Relaxed structures: Ti2Pt2SiGe

Biaxial strain was applied to Ti2Pt2SiGe in the (001) plane. Positive strain is tensile. The atoms and the rest of the lattice relaxed, so that the only stress is the imposed one.

Ti2Pt2SiGe (P-4m2), relaxed in PBE (VASP):
{"group": "P-4m2", "cell": {"a": 4.2, "c": 11.895}, "sites": [["Ge", "2g", 0, 0.5, 0.3734], ["Pt", "1a", 0, 0, 0], ["Pt", "1d", 0, 0, 0.5], ["Pt", "2f", 0.5, 0.5, 0.2439], ["Si", "2g", 0, 0.5, 0.8764], ["Ti", "2g", 0, 0.5, 0.1223], ["Ti", "2g", 0, 0.5, 0.6276]]}

Ti2Pt2SiGe (P-4m2), -1.6% biaxial strain in the (001) plane, relaxed in PBE (VASP):
{"group": "P-4m2", "cell": {"a": 4.133, "c": 12.136}, "sites": [["Ge", "2g", 0, 0.5, 0.3733], ["Pt", "1a", 0, 0, 0], ["Pt", "1d", 0, 0, 0.5], ["Pt", "2f", 0.5, 0.5, 0.2438], ["Si", "2g", 0, 0.5, 0.8765], ["Ti", "2g", 0, 0.5, 0.1223], ["Ti", "2g", 0, 0.5, 0.6277]]}

Ti2Pt2SiGe (P-4m2), -0.8% biaxial strain in the (001) plane, relaxed in PBE (VASP):
{"group": "P-4m2", "cell": {"a": 4.166, "c": 12.014}, "sites": [["Ge", "2g", 0, 0.5, 0.3734], ["Pt", "1a", 0, 0, 0], ["Pt", "1d", 0, 0, 0.5], ["Pt", "2f", 0.5, 0.5, 0.2439], ["Si", "2g", 0, 0.5, 0.8765], ["Ti", "2g", 0, 0.5, 0.1223], ["Ti", "2g", 0, 0.5, 0.6277]]}

Ti2Pt2SiGe (P-4m2), +0.8% biaxial strain in the (001) plane, relaxed in PBE (VASP):
{"group": "P-4m2", "cell": {"a": 4.233, "c": 11.782}, "sites": [["Ge", "2g", 0, 0.5, 0.3735], ["Pt", "1a", 0, 0, 0], ["Pt", "1d", 0, 0, 0.5], ["Pt", "2f", 0.5, 0.5, 0.244], ["Si", "2g", 0, 0.5, 0.8763], ["Ti", "2g", 0, 0.5, 0.1223], ["Ti", "2g", 0, 0.5, 0.6276]]}

Ti2Pt2SiGe (P-4m2), +1.6% biaxial strain in the (001) plane, relaxed in PBE (VASP):
{"group": "P-4m2", "cell": {"a": 4.267, "c": 11.672}, "sites": [["Ge", "2g", 0, 0.5, 0.3736], ["Pt", "1a", 0, 0, 0], ["Pt", "1d", 0, 0, 0.5], ["Pt", "2f", 0.5, 0.5, 0.244], ["Si", "2g", 0, 0.5, 0.8762], ["Ti", "2g", 0, 0.5, 0.1223], ["Ti", "2g", 0, 0.5, 0.6276]]}

Ti2Pt2SiGe (P-4m2), +1.6% biaxial strain in the (001) plane, other dimensions held, relaxed in PBE (VASP):
{"group": "P-4m2", "cell": {"a": 4.267, "c": 11.895}, "sites": [["Ge", "2g", 0, 0.5, 0.3735], ["Pt", "1a", 0, 0, 0], ["Pt", "1d", 0, 0, 0.5], ["Pt", "2f", 0.5, 0.5, 0.2438], ["Si", "2g", 0, 0.5, 0.8763], ["Ti", "2g", 0, 0.5, 0.1222], ["Ti", "2g", 0, 0.5, 0.6277]]}
